Relaxed structures: SiO2

In SiO2, every O atom was replaced by S or Se. Each began in the structure of SiO2, and the atoms and the lattice relaxed within its symmetry.

SiS2 (Ibam), unstable to distortion according to a learned potential, relaxed in HSE06:
{"group": "Ibam", "cell": {"a": 6.022, "b": 13.375, "c": 11.193}, "sites": [["S", "8j", 0.0961, 0.3119, 0.5], ["S", "16k", 0.2488, 0.4149, 0.1627], ["Si", "4a", 0, 0, 0.25], ["Si", "8j", 0.2347, 0.1673, 0.5]]}

SiS2 (Ibam), unstable to distortion according to a learned potential, relaxed in PBEsol:
{"group": "Ibam", "cell": {"a": 5.888, "b": 13.216, "c": 11.211}, "sites": [["S", "8j", 0.1193, 0.3168, 0.5], ["S", "16k", 0.2389, 0.4146, 0.164], ["Si", "4a", 0, 0, 0.25], ["Si", "8j", 0.248, 0.1673, 0.5]]}

SiS2 (Ibam), unstable to distortion according to a learned potential, relaxed in r2SCAN:
{"group": "Ibam", "cell": {"a": 5.939, "b": 13.282, "c": 11.242}, "sites": [["S", "8j", 0.1138, 0.315, 0.5], ["S", "16k", 0.2455, 0.414, 0.1631], ["Si", "4a", 0, 0, 0.25], ["Si", "8j", 0.2462, 0.1674, 0.5]]}

SiSe2 (Ibam), unstable to distortion according to a learned potential, relaxed in HSE06:
{"group": "Ibam", "cell": {"a": 6.407, "b": 14.106, "c": 11.945}, "sites": [["Se", "8j", 0.0972, 0.3154, 0.5], ["Se", "16k", 0.2422, 0.4141, 0.165], ["Si", "4a", 0, 0, 0.25], ["Si", "8j", 0.2324, 0.1671, 0.5]]}

SiSe2 (Ibam), unstable to distortion according to a learned potential, relaxed in PBEsol:
{"group": "Ibam", "cell": {"a": 6.267, "b": 13.878, "c": 11.981}, "sites": [["Se", "8j", 0.1208, 0.321, 0.5], ["Se", "16k", 0.2321, 0.4136, 0.1662], ["Si", "4a", 0, 0, 0.25], ["Si", "8j", 0.2467, 0.1673, 0.5]]}

SiSe2 (Ibam), unstable to distortion according to a learned potential, relaxed in r2SCAN:
{"group": "Ibam", "cell": {"a": 6.331, "b": 14.01, "c": 12.014}, "sites": [["Se", "8j", 0.1132, 0.3182, 0.5], ["Se", "16k", 0.2391, 0.4132, 0.1652], ["Si", "4a", 0, 0, 0.25], ["Si", "8j", 0.2428, 0.1672, 0.5]]}

SiSe2 (Ibam), unstable to distortion according to a learned potential, relaxed in HISS:
{"group": "Ibam", "cell": {"a": 6.327, "b": 14.023, "c": 11.867}, "sites": [["Se", "8j", 0.1033, 0.3157, 0.5], ["Se", "16k", 0.241, 0.4142, 0.1648], ["Si", "4a", 0, 0, 0.25], ["Si", "8j", 0.2361, 0.1671, 0.5]]}
